Relaxed structures: CaMg2S3

In CaMg2S3, every Mg atom was replaced by Zn or Cd. Each began in the structure of CaMg2S3, and the atoms and the lattice relaxed within its symmetry.

CaMg2S3 (C2/m), relaxed in PBEsol (our DFT code):
{"group": "C2/m", "cell": {"a": 6.542, "b": 11.334, "c": 6.532, "beta": 109.45}, "sites": [["Ca", "4h", 0, 0.333, 0.5], ["Mg", "2b", 0, 0.5, 0], ["Mg", "2c", 0, 0, 0.5], ["Mg", "4g", 0, 0.1656, 0], ["S", "4i", 0.2333, 0, 0.2411], ["S", "8j", 0.2497, 0.1608, 0.7661]]}

CaMg2S3 (C2/m), relaxed in HSE12 (our DFT code):
{"group": "C2/m", "cell": {"a": 6.573, "b": 11.388, "c": 6.564, "beta": 109.42}, "sites": [["Ca", "4h", 0, 0.3328, 0.5], ["Mg", "2b", 0, 0.5, 0], ["Mg", "2c", 0, 0, 0.5], ["Mg", "4g", 0, 0.1646, 0], ["S", "4i", 0.2321, 0, 0.2414], ["S", "8j", 0.2497, 0.1604, 0.7673]]}

CaMg2S3 (C2/m), relaxed in WC (SIESTA):
{"group": "C2/m", "cell": {"a": 6.574, "b": 11.388, "c": 6.559, "beta": 109.48}, "sites": [["Ca", "4h", 0, 0.3332, 0.5], ["Mg", "2b", 0, 0.5, 0], ["Mg", "2c", 0, 0, 0.5], ["Mg", "4g", 0, 0.1661, 0], ["S", "4i", 0.2342, 0, 0.2412], ["S", "8j", 0.2497, 0.1612, 0.7653]]}

CaZn2S3 (C2/m), unstable to distortion according to a learned potential, relaxed in r2SCAN (our DFT code):
{"group": "C2/m", "cell": {"a": 6.503, "b": 11.207, "c": 6.444, "beta": 109.28}, "sites": [["Ca", "4h", 0, 0.3308, 0.5], ["S", "4i", 0.2162, 0, 0.2503], ["S", "8j", 0.2443, 0.3416, 0.2203], ["Zn", "2b", 0, 0.5, 0], ["Zn", "2c", 0, 0, 0.5], ["Zn", "4g", 0, 0.1622, 0]]}

CaZn2S3 (C2/m), unstable to distortion according to a learned potential, relaxed in HSE06 (our DFT code):
{"group": "C2/m", "cell": {"a": 6.518, "b": 11.229, "c": 6.46, "beta": 109.35}, "sites": [["Ca", "4h", 0, 0.3309, 0.5], ["S", "4i", 0.216, 0, 0.2508], ["S", "8j", 0.2439, 0.3415, 0.2206], ["Zn", "2b", 0, 0.5, 0], ["Zn", "2c", 0, 0, 0.5], ["Zn", "4g", 0, 0.1623, 0]]}

CaZn2S3 (C2/m), unstable to distortion according to a learned potential, relaxed in HSE12 (our DFT code):
{"group": "C2/m", "cell": {"a": 6.509, "b": 11.221, "c": 6.452, "beta": 109.32}, "sites": [["Ca", "4h", 0, 0.3309, 0.5], ["S", "4i", 0.2164, 0, 0.2507], ["S", "8j", 0.2443, 0.3415, 0.2208], ["Zn", "2b", 0, 0.5, 0], ["Zn", "2c", 0, 0, 0.5], ["Zn", "4g", 0, 0.1619, 0]]}

CaZn2S3 (C2/m), unstable to distortion according to a learned potential, relaxed in WC (SIESTA):
{"group": "C2/m", "cell": {"a": 6.447, "b": 11.135, "c": 6.395, "beta": 109.43}, "sites": [["Ca", "4h", 0, 0.3321, 0.5], ["S", "4i", 0.2199, 0, 0.2442], ["S", "8j", 0.247, 0.3416, 0.2228], ["Zn", "2b", 0, 0.5, 0], ["Zn", "2c", 0, 0, 0.5], ["Zn", "4g", 0, 0.1661, 0]]}

CaCd2S3 (C2/m), relaxed in r2SCAN (our DFT code):
{"group": "C2/m", "cell": {"a": 6.794, "b": 11.776, "c": 6.75, "beta": 109.49}, "sites": [["Ca", "4h", 0, 0.3329, 0.5], ["Cd", "2b", 0, 0.5, 0], ["Cd", "2c", 0, 0, 0.5], ["Cd", "4g", 0, 0.1652, 0], ["S", "4i", 0.2399, 0, 0.2472], ["S", "8j", 0.25, 0.163, 0.7601]]}

CaCd2S3 (C2/m), relaxed in HSE06 (our DFT code):
{"group": "C2/m", "cell": {"a": 6.794, "b": 11.777, "c": 6.751, "beta": 109.5}, "sites": [["Ca", "4h", 0, 0.3329, 0.5], ["Cd", "2b", 0, 0.5, 0], ["Cd", "2c", 0, 0, 0.5], ["Cd", "4g", 0, 0.1649, 0], ["S", "4i", 0.2393, 0, 0.2475], ["S", "8j", 0.2499, 0.3371, 0.2394]]}

CaCd2S3 (C2/m), relaxed in HSE12 (our DFT code):
{"group": "C2/m", "cell": {"a": 6.785, "b": 11.762, "c": 6.744, "beta": 109.5}, "sites": [["Ca", "4h", 0, 0.3329, 0.5], ["Cd", "2b", 0, 0.5, 0], ["Cd", "2c", 0, 0, 0.5], ["Cd", "4g", 0, 0.1649, 0], ["S", "4i", 0.2392, 0, 0.2474], ["S", "8j", 0.25, 0.3372, 0.2394]]}

CaCd2S3 (C2/m), relaxed in WC (SIESTA):
{"group": "C2/m", "cell": {"a": 6.748, "b": 11.691, "c": 6.679, "beta": 109.59}, "sites": [["Ca", "4h", 0, 0.3331, 0.5], ["Cd", "2b", 0, 0.5, 0], ["Cd", "2c", 0, 0, 0.5], ["Cd", "4g", 0, 0.1659, 0], ["S", "4i", 0.2391, 0, 0.2463], ["S", "8j", 0.2499, 0.3372, 0.2392]]}

CaCd2S3 (C2/m), held on the lattice of CaMg2S3, relaxed in PBEsol (our DFT code):
{"group": "C2/m", "cell": {"a": 6.542, "b": 11.334, "c": 6.532, "beta": 109.45}, "sites": [["Ca", "4h", 0, 0.3331, 0.5], ["Cd", "2b", 0, 0.5, 0], ["Cd", "2c", 0, 0, 0.5], ["Cd", "4g", 0, 0.1669, 0], ["S", "4i", 0.2401, 0, 0.2455], ["S", "8j", 0.2497, 0.1631, 0.7594]]}

CaCd2S3 (C2/m), held on the lattice of CaMg2S3, relaxed in r2SCAN (our DFT code):
{"group": "C2/m", "cell": {"a": 6.585, "b": 11.41, "c": 6.577, "beta": 109.42}, "sites": [["Ca", "4h", 0, 0.3331, 0.5], ["Cd", "2b", 0, 0.5, 0], ["Cd", "2c", 0, 0, 0.5], ["Cd", "4g", 0, 0.1666, 0], ["S", "4i", 0.241, 0, 0.246], ["S", "8j", 0.2497, 0.1634, 0.7586]]}

CaCd2S3 (C2/m), held on the lattice of CaMg2S3, relaxed in HSE06 (our DFT code):
{"group": "C2/m", "cell": {"a": 6.579, "b": 11.398, "c": 6.569, "beta": 109.43}, "sites": [["Ca", "4h", 0, 0.3331, 0.5], ["Cd", "2b", 0, 0.5, 0], ["Cd", "2c", 0, 0, 0.5], ["Cd", "4g", 0, 0.1665, 0], ["S", "4i", 0.2407, 0, 0.246], ["S", "8j", 0.2497, 0.1633, 0.7589]]}

CaCd2S3 (C2/m), held on the lattice of CaMg2S3, relaxed in HSE12 (our DFT code):
{"group": "C2/m", "cell": {"a": 6.573, "b": 11.388, "c": 6.564, "beta": 109.42}, "sites": [["Ca", "4h", 0, 0.3331, 0.5], ["Cd", "2b", 0, 0.5, 0], ["Cd", "2c", 0, 0, 0.5], ["Cd", "4g", 0, 0.1665, 0], ["S", "4i", 0.2407, 0, 0.246], ["S", "8j", 0.2497, 0.1633, 0.7589]]}

CaCd2S3 (C2/m), held on the lattice of CaMg2S3, relaxed in WC (SIESTA):
{"group": "C2/m", "cell": {"a": 6.574, "b": 11.389, "c": 6.559, "beta": 109.47}, "sites": [["Ca", "4h", 0, 0.3332, 0.5], ["Cd", "2b", 0, 0.5, 0], ["Cd", "2c", 0, 0, 0.5], ["Cd", "4g", 0, 0.1668, 0], ["S", "4i", 0.2404, 0, 0.2455], ["S", "8j", 0.2497, 0.1632, 0.7592]]}
